Relaxed structures: AgInSn2

In AgInSn2, every Sn atom was replaced by Ga, Sb or Au. Each began in the structure of AgInSn2, and the atoms and the lattice relaxed within its symmetry.

AgInSn2 (Pmm2), relaxed in PBEsol:
{"group": "Pmm2", "cell": {"a": 3.132, "b": 4.107, "c": 7.304}, "sites": [["Ag", "1d", 0.5, 0.5, 0.7455], ["In", "1a", 0, 0, 0.5295], ["Sn", "1a", 0, 0, 0.9683], ["Sn", "1d", 0.5, 0.5, 0.2567]]}

AgInSn2 (Pmm2), relaxed in HSE06 (doubtful: it relaxed to a cell whose proportions differ from the given one's by over 8%):
{"group": "Pmm2", "cell": {"a": 3.319, "b": 4.175, "c": 7.068}, "sites": [["Ag", "1d", 0.5, 0.5, 0.747], ["In", "1a", 0, 0, 0.5241], ["Sn", "1a", 0, 0, 0.977], ["Sn", "1d", 0.5, 0.5, 0.2519]]}

AgInGa2 (Pmm2), unstable to distortion according to a learned potential, relaxed in PBEsol:
{"group": "Pmm2", "cell": {"a": 2.988, "b": 3.988, "c": 6.363}, "sites": [["Ag", "1d", 0.5, 0.5, 0.7743], ["Ga", "1a", 0, 0, 0.999], ["Ga", "1d", 0.5, 0.5, 0.2215], ["In", "1a", 0, 0, 0.5051]]}

AgInSb2 (Pmm2), unstable to distortion according to a learned potential, relaxed in PBEsol:
{"group": "Pmm2", "cell": {"a": 3.199, "b": 3.444, "c": 8.539}, "sites": [["Ag", "1d", 0.5, 0.5, 0.7483], ["In", "1a", 0, 0, 0.5288], ["Sb", "1a", 0, 0, 0.9692], ["Sb", "1d", 0.5, 0.5, 0.2537]]}

AgInSb2 (Pmm2), unstable to distortion according to a learned potential, relaxed in HSE06 (doubtful: it relaxed to a cell whose proportions differ from the given one's by over 8%):
{"group": "Pmm2", "cell": {"a": 3.289, "b": 3.486, "c": 8.464}, "sites": [["Ag", "1d", 0.5, 0.5, 0.2488], ["In", "1a", 0, 0, 0.4798], ["Sb", "1a", 0, 0, 0.0238], ["Sb", "1d", 0.5, 0.5, 0.7476]]}

AgInAu2 (Pmm2), unstable to distortion according to a learned potential, relaxed in r2SCAN:
{"group": "Pmm2", "cell": {"a": 3.483, "b": 3.826, "c": 5.688}, "sites": [["Ag", "1d", 0.5, 0.5, 0.7636], ["Au", "1a", 0, 0, 0.9889], ["Au", "1d", 0.5, 0.5, 0.2568], ["In", "1a", 0, 0, 0.4908]]}

AgInAu2 (Pmm2), unstable to distortion according to a learned potential, relaxed in PBEsol:
{"group": "Pmm2", "cell": {"a": 3.419, "b": 3.766, "c": 5.678}, "sites": [["Ag", "1d", 0.5, 0.5, 0.7605], ["Au", "1a", 0, 0, 0.9931], ["Au", "1d", 0.5, 0.5, 0.2518], ["In", "1a", 0, 0, 0.4945]]}

AgInAu2 (Pmm2), unstable to distortion according to a learned potential, relaxed in HSE06:
{"group": "Pmm2", "cell": {"a": 3.511, "b": 3.73, "c": 5.791}, "sites": [["Ag", "1d", 0.5, 0.5, 0.7609], ["Au", "1a", 0, 0, 0.9934], ["Au", "1d", 0.5, 0.5, 0.2529], ["In", "1a", 0, 0, 0.4927]]}

AgInGa2 (Pmm2), held on the lattice of AgInSn2, relaxed in r2SCAN:
{"group": "Pmm2", "cell": {"a": 3.143, "b": 4.219, "c": 7.321}, "sites": [["Ag", "1d", 0.5, 0.5, 0.7808], ["Ga", "1a", 0, 0, 0.0021], ["Ga", "1d", 0.5, 0.5, 0.1769], ["In", "1a", 0, 0, 0.5402]]}

AgInGa2 (Pmm2), held on the lattice of AgInSn2, relaxed in PBEsol:
{"group": "Pmm2", "cell": {"a": 3.132, "b": 4.109, "c": 7.297}, "sites": [["Ag", "1d", 0.5, 0.5, 0.7923], ["Ga", "1a", 0, 0, 0.9779], ["Ga", "1d", 0.5, 0.5, 0.2059], ["In", "1a", 0, 0, 0.524]]}

AgInGa2 (Pmm2), held on the lattice of AgInSn2, relaxed in HSE06 (doubtful: it relaxed to a cell whose proportions differ from the given one's by over 8%):
{"group": "Pmm2", "cell": {"a": 3.319, "b": 4.177, "c": 7.066}, "sites": [["Ag", "1d", 0.5, 0.5, 0.7925], ["Ga", "1a", 0, 0, 0.9837], ["Ga", "1d", 0.5, 0.5, 0.2138], ["In", "1a", 0, 0, 0.5101]]}
